Computed properties of CuAl2S4 (R3m)

The starting structure is that of ZnIn2S4 (R3m), with In replaced by Al and Zn replaced by Cu.

Method
VASP relaxed the cell in PBE+D3(BJ), with PBE PAW potentials (Al, S, Cu), a 500 eV cutoff, Gaussian smearing of 0.1 eV.

Computing times, on virtual CPUs of a shared server
Method | k-points | One run
PBE+D3(BJ) (VASP) | 11×11×11 | 3.4 min on 2 CPUs
One run is the wall time to compute the 7-atom cell from scratch, at fixed geometry with those k-points, plus any analysis of its bands, orbitals and charges, which differs between methods.

The density of states is a broadened average over interpolated bands, and can be 20% or more from the value at the Fermi level itself. The formation energy's elemental references include the S8 molecule.

Structure
The crystal is trigonal (R3m). Its primitive cell in fractional coordinates:
a, b, c = 3.545, 3.545, 11.989 Å; α, β, γ = 90°, 98.5°, 60°
Al 0.3289 0.8355 0.4934
Al 0.8677 0.0661 0.8016
S 0.0799 0.96 0.1199
S 0.5887 0.7057 0.883
S 0.9294 0.5353 0.394
S 0.742 0.129 0.6131
Cu 0.7942 0.6029 0.1913

Properties
Property | PBE+D3(BJ)
Formation energy (eV/atom) | −0.833
Volume per atom (Å³) | 18.36
Density of states at E_F (states/eV per atom) | 0.24

It has no band gap in PBE+D3(BJ), and the states at the Fermi level are mainly Cu d and S p.